Relaxed structures from a DFT study of interstitial N in InAs (F-43m)

They can include metastable forms and reference structures, such as a clean host or a free molecule. Learned potentials proposed many of the starting structures, and made any amorphous part.

A periodic cell (As27In27N, atomic moments summing to 0.6 μB), relaxed in r2SCAN+rVV10:
55
Lattice="9.1235 0 -9.1235 0 9.1235 -9.1235 9.1235 9.1235 0" pbc="T T T"
As 10.643 10.759 -16.826
As 13.712 13.678 -16.774
As 16.758 16.741 -16.768
In 12.152 9.233 -15.309
As 10.601 7.72 -13.819
As 7.66 10.619 -13.75
As 13.712 10.651 -13.722
As 10.672 13.689 -13.72
As 16.755 13.681 -13.723
As 13.706 16.707 -13.722
In 12.294 6.423 -12.342
In 9.135 9.129 -12.192
In 15.291 9.229 -12.154
In 12.195 12.168 -12.2
In 9.17 15.205 -12.186
In 15.239 15.205 -12.199
In 12.188 18.217 -12.197
In 6.239 12.012 -12.071
As 10.784 4.704 -10.814
As 7.64 7.585 -10.676
As 10.666 10.642 -10.685
As 7.647 13.686 -10.661
As 13.705 13.691 -10.677
As 10.663 16.724 -10.651
As 13.794 7.683 -10.641
As 4.584 10.58 -10.647
As 16.802 10.754 -10.642
In 9.15 6.024 -9.174
In 6.115 9.094 -9.158
In 12.172 9.105 -9.171
In 6.11 3.098 -9.112
In 3.07 6.078 -9.145
In 9.153 12.15 -9.147
In 6.118 15.204 -9.144
As 10.656 7.571 -7.661
As 4.53 7.673 -7.668
As 13.717 10.594 -7.683
As 7.622 10.629 -7.644
As 10.659 13.672 -7.634
As 7.526 4.666 -7.54
In 12.02 11.941 -6.232
In 9.114 3.104 -6.134
In 12.19 6.079 -6.131
In 9.109 9.06 -6.146
In 15.218 9.111 -6.11
In 6.112 12.163 -6.121
In 9.136 15.2 -6.123
In 6.007 6.308 -6.014
N 4.476 5.666 -4.732
As 10.581 10.531 -4.588
As 7.652 7.649 -4.519
As 4.314 3.935 -4.36
In 0.097 3.1 -3.079
In 3.07 3.111 -0.129
In 0.027 0.034 -0.033

A periodic cell (As27In27N, charge +1, net moment 2 μB), relaxed in HSE06:
55
Lattice="9.1235 0 -9.1235 0 9.1235 -9.1235 9.1235 9.1235 0" pbc="T T T"
As 10.63 10.756 -16.809
As 16.752 16.752 -16.762
As 13.703 13.686 -16.749
In 12.143 9.245 -15.287
In 15.21 18.223 -15.214
As 10.606 7.7 -13.809
As 7.666 10.607 -13.744
As 13.699 10.66 -13.714
As 10.666 13.695 -13.707
As 16.739 13.686 -13.714
As 13.7 16.704 -13.709
In 12.219 6.398 -12.263
In 6.107 6.085 -12.185
In 9.144 9.117 -12.166
In 15.264 9.232 -12.157
In 12.183 12.172 -12.192
In 9.167 15.214 -12.189
In 12.196 18.223 -12.19
In 6.341 11.939 -11.959
As 10.761 4.66 -10.781
As 7.635 7.577 -10.658
As 10.668 10.643 -10.669
As 13.693 13.695 -10.676
As 10.65 16.741 -10.652
As 13.786 7.672 -10.638
As 4.581 10.566 -10.608
As 16.783 10.741 -10.643
As 7.664 13.714 -10.623
In 9.139 6.026 -9.155
In 12.162 9.099 -9.159
In 12.184 15.213 -9.166
In 6.094 3.097 -9.133
In 6.13 9.081 -9.118
In 9.162 12.147 -9.125
In 6.098 15.208 -9.114
As 13.728 10.594 -7.672
As 10.642 7.571 -7.646
As 4.508 7.66 -7.649
As 7.62 10.636 -7.618
As 10.657 13.708 -7.627
As 7.527 4.629 -7.55
In 11.983 11.922 -6.286
In 9.122 3.11 -6.115
In 12.176 6.087 -6.117
In 6.029 6.277 -6.063
In 9.1 9.061 -6.129
In 6.098 12.17 -6.107
In 9.107 15.207 -6.109
N 4.531 5.547 -4.649
As 10.586 10.546 -4.569
As 7.617 7.633 -4.516
As 4.293 3.841 -4.255
In 0.062 3.098 -3.077
In 3.073 3.106 -0.086
In 0.016 0.04 -0.025

A periodic cell (As27In27N, charge +1, net moment 2 μB), relaxed in DD-RSH-CAM:
55
Lattice="9.1235 0 -9.1235 0 9.1235 -9.1235 9.1235 9.1235 0" pbc="T T T"
As 10.63 10.757 -16.812
As 13.701 13.683 -16.75
As 16.751 16.753 -16.76
In 12.142 9.245 -15.289
In 15.21 18.224 -15.212
As 10.604 7.7 -13.813
As 7.663 10.612 -13.743
As 13.699 10.658 -13.714
As 10.667 13.692 -13.706
As 16.738 13.682 -13.714
As 13.699 16.702 -13.711
In 12.212 6.4 -12.258
In 6.105 6.083 -12.187
In 9.142 9.117 -12.166
In 15.263 9.23 -12.156
In 12.182 12.169 -12.192
In 9.171 15.213 -12.187
In 12.198 18.224 -12.191
In 6.337 11.955 -11.965
As 10.759 4.658 -10.783
As 7.635 7.575 -10.66
As 10.669 10.64 -10.668
As 13.693 13.692 -10.677
As 10.652 16.743 -10.652
As 13.788 7.669 -10.636
As 4.584 10.569 -10.612
As 16.783 10.74 -10.642
As 7.669 13.715 -10.618
In 9.137 6.02 -9.157
In 12.163 9.096 -9.155
In 12.183 15.21 -9.168
In 6.091 3.092 -9.133
In 6.13 9.08 -9.122
In 9.165 12.143 -9.121
In 6.1 15.206 -9.111
As 4.505 7.66 -7.652
As 13.725 10.596 -7.667
As 7.527 4.626 -7.552
As 10.64 7.566 -7.649
As 7.62 10.633 -7.618
As 10.658 13.709 -7.625
In 11.991 11.935 -6.274
In 9.123 3.108 -6.115
In 12.175 6.084 -6.118
In 6.038 6.282 -6.073
In 9.101 9.057 -6.128
In 6.098 12.168 -6.109
In 9.105 15.204 -6.109
N 4.537 5.568 -4.653
As 10.588 10.546 -4.57
As 7.619 7.631 -4.512
As 4.292 3.863 -4.248
In 0.062 3.093 -3.079
In 3.074 3.104 -0.09
In 0.016 0.039 -0.025

A periodic cell (As27In27N, charge +1, atomic moments summing to 1.2 μB), relaxed in r2SCAN+rVV10:
55
Lattice="9.1235 0 -9.1235 0 9.1235 -9.1235 9.1235 9.1235 0" pbc="T T T"
As 10.63 10.758 -16.808
As 13.703 13.681 -16.755
As 16.75 16.752 -16.768
In 12.14 9.247 -15.283
In 15.214 18.221 -15.214
As 10.588 7.703 -13.817
As 7.663 10.615 -13.745
As 13.699 10.66 -13.711
As 10.673 13.693 -13.703
As 16.735 13.683 -13.72
As 13.702 16.701 -13.713
In 12.209 6.418 -12.267
In 6.106 6.084 -12.187
In 9.136 9.124 -12.164
In 12.183 12.171 -12.186
In 9.167 15.213 -12.189
In 12.198 18.216 -12.187
In 15.262 9.237 -12.15
In 6.333 11.948 -11.959
As 10.767 4.659 -10.793
As 7.636 7.573 -10.662
As 10.673 10.638 -10.667
As 13.696 13.693 -10.671
As 13.787 7.672 -10.635
As 4.582 10.562 -10.608
As 16.787 10.743 -10.637
As 7.673 13.708 -10.619
As 10.652 16.734 -10.65
In 9.144 6.022 -9.167
In 12.163 9.097 -9.151
In 12.183 15.207 -9.16
In 6.091 3.095 -9.126
In 6.132 9.079 -9.12
In 9.166 12.139 -9.121
In 6.101 15.204 -9.12
As 4.501 7.667 -7.653
As 13.728 10.592 -7.663
As 7.534 4.633 -7.555
As 10.64 7.564 -7.647
As 7.622 10.63 -7.617
As 10.663 13.696 -7.621
In 11.992 11.926 -6.261
In 9.126 3.115 -6.113
In 12.178 6.083 -6.121
In 6.036 6.285 -6.082
In 9.097 9.052 -6.125
In 6.095 12.165 -6.112
In 9.104 15.2 -6.118
N 4.52 5.587 -4.673
As 10.586 10.534 -4.562
As 7.611 7.633 -4.509
As 4.295 3.87 -4.241
In 0.06 3.097 -3.081
In 3.072 3.106 -0.091
In 0.02 0.04 -0.025
